TaNbSb4 (P2/c)

This crystal was derived from TaSb2 (C2/m) by making a 2 + 2 superlattice of Ta and Nb (010) planes.

How was it computed?
We optimised the atoms and lattice with plane-wave PBEsol in VASP, keeping the symmetry. For comparison we relaxed it with the machine-learned potential PET-OMAD-S.

Computing times, on virtual CPUs of a shared server
Method | k-points | One run
PBEsol (VASP) | 4×4×4 | 3.5 min on 12 CPUs
PET-OMAD-S | n/a | under 1 s on 1 CPU
One run is the wall time to compute the 24-atom cell from scratch, at fixed geometry with those k-points, plus any analysis of its bands, orbitals and charges, which differs between methods.

The density of states is a broadened average over interpolated bands, and can be 20% or more from the value at the Fermi level itself.

Where are the atoms?
Monoclinic, P2/c (No. 13), with a = 8.297 Å, b = 7.256 Å, c = 10.228 Å, β = 120.3°
Sb 4g (0.465, 0.375, 0.1014), 4g (0.465, 0.125, 0.6018), 4g (0.114, 0.624, 0.1556), 4g (0.113, 0.126, 0.1547)
Nb 4g (0.190, 0.375, 0.4015)
Ta 4g (0.188, 0.125, 0.9004)

What is known of its stability?
At 0 K, PET-OMAD-S finds no imaginary vibration at the zone centre.

What does the calculation predict?
Property | PBEsol | PET-OMAD-S
Formation energy (eV/atom) | −0.264 | −0.261
Volume per atom (Å³) | 22.16 | 22.16
Bulk modulus (GPa) | n/a | 105
Density of states within 0.4 eV of E_F (states/eV per atom) | 0.22 | n/a

It has no band gap in PBEsol, and the states at the Fermi level are mainly Nb d, Ta d and Sb p.